Relaxed structures: TiNiCu

A uniaxial stress strained TiNiCu along [110]. Positive strain is tensile. The atoms and the rest of the lattice relaxed, so that the only stress is the imposed one.

TiNiCu (I4mm), -1% uniaxial strain along [110], relaxed in LDA (VASP):
{"group": "Fmm2", "cell": {"a": 4.288, "b": 4.334, "c": 7.753}, "sites": [["Cu", "4a", 0, 0, 0.6696], ["Ni", "4a", 0, 0, 0.3364], ["Ti", "4a", 0, 0, 0.994]]}

TiNiCu (I4mm), +1% uniaxial strain along [110], relaxed in LDA (VASP):
{"group": "Fmm2", "cell": {"a": 4.328, "b": 4.374, "c": 7.694}, "sites": [["Cu", "4a", 0, 0, 0.3308], ["Ni", "4a", 0, 0, 0.6637], ["Ti", "4a", 0, 0, 0.0055]]}

TiNiCu (I4mm), +2% uniaxial strain along [110], relaxed in LDA (VASP):
{"group": "Fmm2", "cell": {"a": 4.326, "b": 4.418, "c": 7.669}, "sites": [["Cu", "4a", 0, 0, 0.331], ["Ni", "4a", 0, 0, 0.6637], ["Ti", "4a", 0, 0, 0.0053]]}

TiNiCu (I4mm), +2% uniaxial strain along [110], other dimensions held, relaxed in LDA (VASP):
{"group": "Fmm2", "cell": {"a": 4.331, "b": 4.418, "c": 7.722}, "sites": [["Cu", "4a", 0, 0, 0.3309], ["Ni", "4a", 0, 0, 0.6634], ["Ti", "4a", 0, 0, 0.0057]]}
